Relaxed structures: In7As2Sb5

In In7As2Sb5, every Sb atom was replaced by P or Bi. Each began in the structure of In7As2Sb5, and the atoms and the lattice relaxed within its symmetry.

In7As2Sb5 (R3m), relaxed in r2SCAN+D3(BJ)-ATM:
{"group": "R3m", "cell": {"a": 4.529, "c": 77.671}, "sites": [["As", "3a", 0, 0, 0.3205], ["As", "3a", 0, 0, 0.8941], ["In", "3a", 0, 0, 0.1444], ["In", "3a", 0, 0, 0.2865], ["In", "3a", 0, 0, 0.4286], ["In", "3a", 0, 0, 0.5707], ["In", "3a", 0, 0, 0.7129], ["In", "3a", 0, 0, 0.8601], ["In", "3a", 0, 0, 0.997], ["Sb", "3a", 0, 0, 0.0335], ["Sb", "3a", 0, 0, 0.1806], ["Sb", "3a", 0, 0, 0.4649], ["Sb", "3a", 0, 0, 0.6071], ["Sb", "3a", 0, 0, 0.7492]]}

In7As2P5 (R3m), relaxed in r2SCAN:
{"group": "R3m", "cell": {"a": 4.217, "c": 72.323}, "sites": [["As", "3a", 0, 0, 0.3218], ["As", "3a", 0, 0, 0.8922], ["In", "3a", 0, 0, 0.0015], ["In", "3a", 0, 0, 0.1421], ["In", "3a", 0, 0, 0.2853], ["In", "3a", 0, 0, 0.4286], ["In", "3a", 0, 0, 0.5718], ["In", "3a", 0, 0, 0.715], ["In", "3a", 0, 0, 0.8557], ["P", "3a", 0, 0, 0.0368], ["P", "3a", 0, 0, 0.1775], ["P", "3a", 0, 0, 0.464], ["P", "3a", 0, 0, 0.6072], ["P", "3a", 0, 0, 0.7504]]}

In7As2P5 (R3m), relaxed in PBEsol:
{"group": "R3m", "cell": {"a": 4.198, "c": 71.998}, "sites": [["As", "3a", 0, 0, 0.3218], ["As", "3a", 0, 0, 0.8921], ["In", "3a", 0, 0, 0.0016], ["In", "3a", 0, 0, 0.1421], ["In", "3a", 0, 0, 0.2853], ["In", "3a", 0, 0, 0.4286], ["In", "3a", 0, 0, 0.5718], ["In", "3a", 0, 0, 0.715], ["In", "3a", 0, 0, 0.8556], ["P", "3a", 0, 0, 0.0369], ["P", "3a", 0, 0, 0.1775], ["P", "3a", 0, 0, 0.464], ["P", "3a", 0, 0, 0.6072], ["P", "3a", 0, 0, 0.7504]]}

In7As2P5 (R3m), relaxed in r2SCAN+D3(BJ)-ATM:
{"group": "R3m", "cell": {"a": 4.201, "c": 72.057}, "sites": [["As", "3a", 0, 0, 0.3218], ["As", "3a", 0, 0, 0.8922], ["In", "3a", 0, 0, 0.0015], ["In", "3a", 0, 0, 0.1421], ["In", "3a", 0, 0, 0.2853], ["In", "3a", 0, 0, 0.4286], ["In", "3a", 0, 0, 0.5718], ["In", "3a", 0, 0, 0.715], ["In", "3a", 0, 0, 0.8557], ["P", "3a", 0, 0, 0.0369], ["P", "3a", 0, 0, 0.1775], ["P", "3a", 0, 0, 0.464], ["P", "3a", 0, 0, 0.6072], ["P", "3a", 0, 0, 0.7504]]}

In7As2Bi5 (R3m), relaxed in PBEsol:
{"group": "R3m", "cell": {"a": 4.62, "c": 79.56}, "sites": [["As", "3a", 0, 0, 0.3202], ["As", "3a", 0, 0, 0.8948], ["Bi", "3a", 0, 0, 0.0323], ["Bi", "3a", 0, 0, 0.1815], ["Bi", "3a", 0, 0, 0.4651], ["Bi", "3a", 0, 0, 0.607], ["Bi", "3a", 0, 0, 0.7486], ["In", "3a", 0, 0, 0.1452], ["In", "3a", 0, 0, 0.2869], ["In", "3a", 0, 0, 0.4287], ["In", "3a", 0, 0, 0.5704], ["In", "3a", 0, 0, 0.7122], ["In", "3a", 0, 0, 0.8616], ["In", "3a", 0, 0, 0.9956]]}

In7As2Bi5 (R3m), relaxed in r2SCAN+D3(BJ)-ATM:
{"group": "R3m", "cell": {"a": 4.625, "c": 79.505}, "sites": [["As", "3a", 0, 0, 0.1052], ["As", "3a", 0, 0, 0.6798], ["Bi", "3a", 0, 0, 0.2513], ["Bi", "3a", 0, 0, 0.393], ["Bi", "3a", 0, 0, 0.5349], ["Bi", "3a", 0, 0, 0.8185], ["Bi", "3a", 0, 0, 0.9676], ["In", "3a", 0, 0, 0.0043], ["In", "3a", 0, 0, 0.1385], ["In", "3a", 0, 0, 0.2878], ["In", "3a", 0, 0, 0.4296], ["In", "3a", 0, 0, 0.5714], ["In", "3a", 0, 0, 0.7132], ["In", "3a", 0, 0, 0.8549]]}

In7As2Bi5 (R3m), held on the lattice of In7As2Sb5, relaxed in r2SCAN:
{"group": "R3m", "cell": {"a": 4.551, "c": 77.944}, "sites": [["As", "3a", 0, 0, 0.105], ["As", "3a", 0, 0, 0.6796], ["Bi", "3a", 0, 0, 0.2514], ["Bi", "3a", 0, 0, 0.393], ["Bi", "3a", 0, 0, 0.5349], ["Bi", "3a", 0, 0, 0.8185], ["Bi", "3a", 0, 0, 0.9677], ["In", "3a", 0, 0, 0.0045], ["In", "3a", 0, 0, 0.1384], ["In", "3a", 0, 0, 0.2879], ["In", "3a", 0, 0, 0.4297], ["In", "3a", 0, 0, 0.5714], ["In", "3a", 0, 0, 0.7132], ["In", "3a", 0, 0, 0.8549]]}

In7As2Bi5 (R3m), held on the lattice of In7As2Sb5, relaxed in PBEsol:
{"group": "R3m", "cell": {"a": 4.528, "c": 77.513}, "sites": [["As", "3a", 0, 0, 0.3205], ["As", "3a", 0, 0, 0.8952], ["Bi", "3a", 0, 0, 0.0322], ["Bi", "3a", 0, 0, 0.1816], ["Bi", "3a", 0, 0, 0.4651], ["Bi", "3a", 0, 0, 0.6069], ["Bi", "3a", 0, 0, 0.7486], ["In", "3a", 0, 0, 0.1452], ["In", "3a", 0, 0, 0.2869], ["In", "3a", 0, 0, 0.4286], ["In", "3a", 0, 0, 0.5703], ["In", "3a", 0, 0, 0.712], ["In", "3a", 0, 0, 0.8617], ["In", "3a", 0, 0, 0.9954]]}

In7As2Bi5 (R3m), held on the lattice of In7As2Sb5, relaxed in r2SCAN+D3(BJ)-ATM:
{"group": "R3m", "cell": {"a": 4.532, "c": 77.616}, "sites": [["As", "3a", 0, 0, 0.3204], ["As", "3a", 0, 0, 0.8951], ["Bi", "3a", 0, 0, 0.0322], ["Bi", "3a", 0, 0, 0.1815], ["Bi", "3a", 0, 0, 0.4651], ["Bi", "3a", 0, 0, 0.6069], ["Bi", "3a", 0, 0, 0.7486], ["In", "3a", 0, 0, 0.1451], ["In", "3a", 0, 0, 0.2869], ["In", "3a", 0, 0, 0.4286], ["In", "3a", 0, 0, 0.5703], ["In", "3a", 0, 0, 0.7121], ["In", "3a", 0, 0, 0.8616], ["In", "3a", 0, 0, 0.9955]]}
